Tetragonal Eu5Cl2Br8 from first principles

The starting structure is that of Sr5Cl2Br8 (P4/n), with Sr replaced by Eu.

Method
VASP relaxed the atoms and the lattice in PBE+U, with PBE PAW potentials (Cl, Br, Eu), a 520 eV cutoff, Gaussian smearing of 0.05 eV, U = 6 eV on Eu f and 2×2×3 k-points along the computed cell's own vectors. The spins are collinear and spin–orbit coupling is left out, so no moment has an orbital part. An atom's moment is the part within a sphere round it, so the atoms' moments needn't add up to the cell's. In a test, a search of spin orders like the one below ended with antiparallel spins for three in four known antiferromagnets, and with parallel ones for seven in eight ferromagnets.

Computing times, on virtual CPUs of a shared server
Method | k-points | Work | Runs | Total CPU time
PBE+U (VASP) | 2×2×3 | 1 cell of 30 atoms, relaxed | 4 | 22 h
A total includes any relaxation, mostly from another method's geometry, and further runs for band edges, spin states, other properties or references, whose cells and meshes can differ.

The PBE+U formation energy is against the pure elements, each relaxed by the same method. It includes the fitted corrections of Wang et al. (2021) that the Materials Project uses: −0.614 eV for each Cl and −0.534 eV for each Br. In a test on known compounds, such values lay typically 0.05 eV per atom from measured enthalpies, and over 0.18 in one case of ten. It doesn't show whether the crystal is stable against other compounds.

Structure
The crystal is tetragonal (P4/n). Its 30-atom cell in JSON:
{"lattice_angstrom": [[11.5417, 0.0, 0.0], [0.0, 11.5417, 0.0], [0.0, 0.0, 7.1169]], "species": ["Cl", "Cl", "Cl", "Cl", "Br", "Br", "Br", "Br", "Br", "Br", "Br", "Br", "Br", "Br", "Br", "Br", "Br", "Br", "Br", "Br", "Eu", "Eu", "Eu", "Eu", "Eu", "Eu", "Eu", "Eu", "Eu", "Eu"], "fractional": [[0.0, 0.0, 0.5], [0.5, 0.5, 0.5], [0.0, 0.0, 0.0], [0.5, 0.5, 0.0], [0.7093, 0.0897, 0.8984], [0.5897, 0.7907, 0.8984], [0.4103, 0.2093, 0.8984], [0.2907, 0.9103, 0.8984], [0.7907, 0.4103, 0.1016], [0.9103, 0.7093, 0.1016], [0.2131, 0.406, 0.6239], [0.906, 0.2869, 0.6239], [0.094, 0.7131, 0.6239], [0.7869, 0.594, 0.6239], [0.2869, 0.094, 0.3761], [0.594, 0.2131, 0.3761], [0.406, 0.7869, 0.3761], [0.7131, 0.906, 0.3761], [0.2093, 0.5897, 0.1016], [0.0897, 0.2907, 0.1016], [0.5, 0.0, 0.1451], [0.0, 0.5, 0.8549], [0.8452, 0.8572, 0.7511], [0.3572, 0.6548, 0.7511], [0.6428, 0.3452, 0.7511], [0.1548, 0.1428, 0.7511], [0.6548, 0.6428, 0.2489], [0.1428, 0.8452, 0.2489], [0.8572, 0.1548, 0.2489], [0.3452, 0.3572, 0.2489]]}

Spin moments in μB, in the same order of atoms:
PBE+U: −0.02 −0.02 −0.02 −0.02 −0.02 −0.02 −0.02 −0.02 −0.02 −0.02 −0.02 −0.02 −0.02 −0.02 −0.02 −0.02 −0.02 −0.02 −0.02 −0.02 6.74 6.74 6.74 6.74 6.74 6.74 6.74 6.74 6.74 6.74

Results
Property | Method and value
Net spin moment of the 30-atom cell | PBE+U gives 70.00 μB
Formation energy | PBE+U gives −2.537 eV/atom
Volume | PBE+U gives 31.60 Å³ per atom

In PBE+U the state given has parallel spins, and a gap at the computed k-points. Its spins started with sizes of 7 μB on Eu. The crystal was first relaxed from a start with parallel spins, and two other patterns of signs were then tried at that geometry. The first state is the one given. The nearest other had antiparallel spins that don't cancel, with a net moment of 56.00 μB for this cell, and lay within 1 meV per atom of Eu of it, above or below. So small a difference leaves the true order open. The relaxation kept the symmetry of the atoms and their starting spins. Any distortions of under 0.02 Å were then averaged out.